Relaxed structures: Pb4Se3Te

In Pb4Se3Te, every Pb atom was replaced by Ge, Cd or Sn. Each began in the structure of Pb4Se3Te, and the atoms and the lattice relaxed within its symmetry.

Pb4Se3Te (P4mm), relaxed in rev-vdW-DF2 (VASP):
{"group": "P4mm", "cell": {"a": 4.426, "c": 12.571}, "sites": [["Pb", "1a", 0, 0, 0.3671], ["Pb", "1a", 0, 0, 0.8703], ["Pb", "1b", 0.5, 0.5, 0.117], ["Pb", "1b", 0.5, 0.5, 0.6322], ["Se", "1a", 0, 0, 0.1254], ["Se", "1a", 0, 0, 0.6302], ["Se", "1b", 0.5, 0.5, 0.8783], ["Te", "1b", 0.5, 0.5, 0.3795]]}

Pb4Se3Te (P4mm), relaxed in LDA (CP2K):
{"group": "P4mm", "cell": {"a": 4.308, "c": 12.273}, "sites": [["Pb", "1a", 0, 0, 0.3632], ["Pb", "1a", 0, 0, 0.8684], ["Pb", "1b", 0.5, 0.5, 0.1153], ["Pb", "1b", 0.5, 0.5, 0.632], ["Se", "1a", 0, 0, 0.1269], ["Se", "1a", 0, 0, 0.6327], ["Se", "1b", 0.5, 0.5, 0.8798], ["Te", "1b", 0.5, 0.5, 0.3818]]}

Ge4Se3Te (P4mm), unstable to distortion according to a learned potential, relaxed in LDA (CP2K):
{"group": "P4mm", "cell": {"a": 3.984, "c": 11.374}, "sites": [["Ge", "1a", 0, 0, 0.355], ["Ge", "1a", 0, 0, 0.864], ["Ge", "1b", 0.5, 0.5, 0.1102], ["Ge", "1b", 0.5, 0.5, 0.6289], ["Se", "1a", 0, 0, 0.1306], ["Se", "1a", 0, 0, 0.6397], ["Se", "1b", 0.5, 0.5, 0.8849], ["Te", "1b", 0.5, 0.5, 0.3867]]}

Cd4Se3Te (P4/mmm), relaxed in rev-vdW-DF2 (VASP):
{"group": "P4/mmm", "cell": {"a": 4.107, "c": 11.61}, "sites": [["Cd", "1c", 0.5, 0.5, 0], ["Cd", "1d", 0.5, 0.5, 0.5], ["Cd", "2g", 0, 0, 0.2605], ["Se", "1b", 0, 0, 0.5], ["Se", "2h", 0.5, 0.5, 0.2554], ["Te", "1a", 0, 0, 0]]}

Cd4Se3Te (P4/mmm), relaxed in LDA (CP2K):
{"group": "P4/mmm", "cell": {"a": 4.034, "c": 11.382}, "sites": [["Cd", "1c", 0.5, 0.5, 0], ["Cd", "1d", 0.5, 0.5, 0.5], ["Cd", "2g", 0, 0, 0.2602], ["Se", "1b", 0, 0, 0.5], ["Se", "2h", 0.5, 0.5, 0.2553], ["Te", "1a", 0, 0, 0]]}

Sn4Se3Te (P4mm), relaxed in rev-vdW-DF2 (VASP):
{"group": "P4mm", "cell": {"a": 4.331, "c": 12.283}, "sites": [["Se", "1a", 0, 0, 0.1286], ["Se", "1a", 0, 0, 0.6331], ["Se", "1b", 0.5, 0.5, 0.8794], ["Sn", "1a", 0, 0, 0.3637], ["Sn", "1a", 0, 0, 0.8677], ["Sn", "1b", 0.5, 0.5, 0.1153], ["Sn", "1b", 0.5, 0.5, 0.6314], ["Te", "1b", 0.5, 0.5, 0.3806]]}

Sn4Se3Te (P4mm), relaxed in LDA (CP2K):
{"group": "P4mm", "cell": {"a": 4.243, "c": 12.026}, "sites": [["Se", "1a", 0, 0, 0.1286], ["Se", "1a", 0, 0, 0.6329], ["Se", "1b", 0.5, 0.5, 0.8792], ["Sn", "1a", 0, 0, 0.3639], ["Sn", "1a", 0, 0, 0.868], ["Sn", "1b", 0.5, 0.5, 0.115], ["Sn", "1b", 0.5, 0.5, 0.6317], ["Te", "1b", 0.5, 0.5, 0.3805]]}

Sn4Se3Te (P4mm), held on the lattice of Pb4Se3Te, relaxed in rev-vdW-DF2 (VASP):
{"group": "P4mm", "cell": {"a": 4.426, "c": 12.569}, "sites": [["Se", "1a", 0, 0, 0.1309], ["Se", "1a", 0, 0, 0.6401], ["Se", "1b", 0.5, 0.5, 0.8832], ["Sn", "1a", 0, 0, 0.3568], ["Sn", "1a", 0, 0, 0.8651], ["Sn", "1b", 0.5, 0.5, 0.1104], ["Sn", "1b", 0.5, 0.5, 0.629], ["Te", "1b", 0.5, 0.5, 0.3845]]}

Sn4Se3Te (P4mm), held on the lattice of Pb4Se3Te, relaxed in LDA (CP2K):
{"group": "P4mm", "cell": {"a": 4.307, "c": 12.272}, "sites": [["Se", "1a", 0, 0, 0.1304], ["Se", "1a", 0, 0, 0.6389], ["Se", "1b", 0.5, 0.5, 0.8818], ["Sn", "1a", 0, 0, 0.3579], ["Sn", "1a", 0, 0, 0.8658], ["Sn", "1b", 0.5, 0.5, 0.1115], ["Sn", "1b", 0.5, 0.5, 0.6303], ["Te", "1b", 0.5, 0.5, 0.3834]]}
